Relaxed structures: Zr2VTe6

In Zr2VTe6, a fraction x of the Zr atoms was replaced by Hf. Every composition used one cell of 9 atoms with 2 of these sites, and the atoms and the lattice relaxed.

HfZrVTe6 (Cm), spin-polarized, relaxed in rVV10:
{"group": "Cm", "cell": {"a": 15.047, "b": 3.922, "c": 9.575, "beta": 107.88}, "sites": [["Hf", "2a", 0.1637, 0.5, 0.3293], ["Te", "2a", 0.0189, 0, 0.3014], ["Te", "2a", 0.1352, 0.5, 0.0181], ["Te", "2a", 0.1889, 0.5, 0.6448], ["Te", "2a", 0.3103, 0, 0.354], ["Te", "2a", 0.3628, 0, 0.9843], ["Te", "2a", 0.4836, 0.5, 0.6965], ["V", "2a", 0.4982, 0.5, 0.9971], ["Zr", "2a", 0.3384, 0, 0.6744]]}

Hf2VTe6 (C2/m), spin-polarized, relaxed in rVV10:
{"group": "C2/m", "cell": {"a": 15.043, "b": 3.919, "c": 9.577, "beta": 107.84}, "sites": [["Hf", "4i", 0.1626, 0.5, 0.3272], ["Te", "4i", 0.0184, 0, 0.3027], ["Te", "4i", 0.1365, 0.5, 0.0179], ["Te", "4i", 0.1899, 0.5, 0.6444], ["V", "2a", 0, 0, 0]]}
